Relaxed structures: UCdO4

One point defect at a time was put into UCdO4: Cd vacancy; U-on-Cd antisite; U vacancy. The perfect cell has 24 atoms. In each cell the atoms and the lattice relaxed.

UCdO4 (Cmmm), relaxed in LDA+U:
{"group": "Cmmm", "cell": {"a": 6.774, "b": 6.93, "c": 3.501}, "sites": [["Cd", "2a", 0, 0, 0], ["O", "4h", 0.2147, 0, 0.5], ["O", "4i", 0, 0.317, 0], ["U", "2c", 0, 0.5, 0.5]]}

A neutral Cd vacancy in UCdO4 (Cmmm), 24-atom cell, relaxed in PBEsol:
{"group": "Fmmm", "cell": {"a": 6.987, "b": 13.806, "c": 14.106}, "sites": [["Cd", "4b", 0, 0, 0.5], ["Cd", "8c", 0, 0.25, 0.25], ["O", "8i", 0, 0, 0.1691], ["O", "8i", 0, 0, 0.3454], ["O", "16k", 0.25, 0.1421, 0.25], ["O", "16m", 0, 0.2459, 0.0906], ["O", "16o", 0.234, 0.1159, 0.5], ["U", "8d", 0.25, 0, 0.25], ["U", "8e", 0.25, 0.25, 0]]}

A neutral Cd vacancy in UCdO4 (Cmmm), 24-atom cell, relaxed in LDA+U:
{"group": "Fmmm", "cell": {"a": 7.008, "b": 13.63, "c": 13.786}, "sites": [["Cd", "4b", 0, 0, 0.5], ["Cd", "8c", 0, 0.25, 0.25], ["O", "8i", 0, 0, 0.167], ["O", "8i", 0, 0, 0.3477], ["O", "16k", 0.25, 0.1429, 0.25], ["O", "16m", 0, 0.2458, 0.0944], ["O", "16o", 0.231, 0.1151, 0.5], ["U", "8d", 0.25, 0, 0.25], ["U", "8e", 0.25, 0.25, 0]]}

A neutral Cd vacancy in UCdO4 (Cmmm), 24-atom cell, relaxed in r2SCAN:
{"group": "Fmmm", "cell": {"a": 7.029, "b": 13.817, "c": 14.155}, "sites": [["Cd", "4b", 0, 0, 0.5], ["Cd", "8c", 0, 0.25, 0.25], ["O", "8i", 0, 0, 0.1688], ["O", "8i", 0, 0, 0.346], ["O", "16k", 0.25, 0.1415, 0.25], ["O", "16m", 0, 0.2464, 0.0913], ["O", "16o", 0.2349, 0.1166, 0.5], ["U", "8d", 0.25, 0, 0.25], ["U", "8e", 0.25, 0.25, 0]]}

A neutral U-on-Cd antisite in UCdO4 (Cmmm), 24-atom cell, spin-polarized, relaxed in PBEsol:
{"group": "Fmmm", "cell": {"a": 7.0, "b": 13.998, "c": 14.176}, "sites": [["Cd", "4b", 0, 0, 0.5], ["Cd", "8c", 0, 0.25, 0.25], ["O", "8i", 0, 0, 0.1508], ["O", "8i", 0, 0, 0.3393], ["O", "16k", 0.25, 0.1406, 0.25], ["O", "16m", 0, 0.2471, 0.4107], ["O", "16o", 0.2343, 0.0985, 0], ["U", "4a", 0, 0, 0], ["U", "8d", 0.25, 0, 0.25], ["U", "8e", 0.25, 0.25, 0]]}

A neutral U-on-Cd antisite in UCdO4 (Cmmm), 24-atom cell, spin-polarized, relaxed in LDA+U:
{"group": "Fmmm", "cell": {"a": 6.983, "b": 13.913, "c": 14.069}, "sites": [["Cd", "4b", 0, 0, 0.5], ["Cd", "8c", 0, 0.25, 0.25], ["O", "8i", 0, 0, 0.1507], ["O", "8i", 0, 0, 0.3417], ["O", "16k", 0.25, 0.1411, 0.25], ["O", "16m", 0, 0.2482, 0.4089], ["O", "16o", 0.2363, 0.098, 0], ["U", "4a", 0, 0, 0], ["U", "8d", 0.25, 0, 0.25], ["U", "8e", 0.25, 0.25, 0]]}

A neutral U-on-Cd antisite in UCdO4 (Cmmm), 24-atom cell, spin-polarized, relaxed in r2SCAN:
{"group": "Fmmm", "cell": {"a": 7.052, "b": 14.034, "c": 14.233}, "sites": [["Cd", "4b", 0, 0, 0.5], ["Cd", "8c", 0, 0.25, 0.25], ["O", "8i", 0, 0, 0.1505], ["O", "8i", 0, 0, 0.3392], ["O", "16k", 0.25, 0.1397, 0.25], ["O", "16m", 0, 0.2473, 0.4102], ["O", "16o", 0.2342, 0.0982, 0], ["U", "4a", 0, 0, 0], ["U", "8d", 0.25, 0, 0.25], ["U", "8e", 0.25, 0.25, 0]]}

A neutral U vacancy in UCdO4 (Cmmm), 24-atom cell, spin-polarized, relaxed in PBEsol:
{"group": "Fmmm", "cell": {"a": 6.935, "b": 13.79, "c": 14.348}, "sites": [["Cd", "8d", 0.25, 0, 0.25], ["Cd", "8e", 0.25, 0.25, 0], ["O", "8h", 0, 0.1548, 0.5], ["O", "8h", 0, 0.1647, 0], ["O", "16j", 0.25, 0.25, 0.1629], ["O", "16m", 0, 0.1077, 0.2445], ["O", "16n", 0.1875, 0, 0.4034], ["U", "4b", 0, 0, 0.5], ["U", "8c", 0, 0.25, 0.25]]}
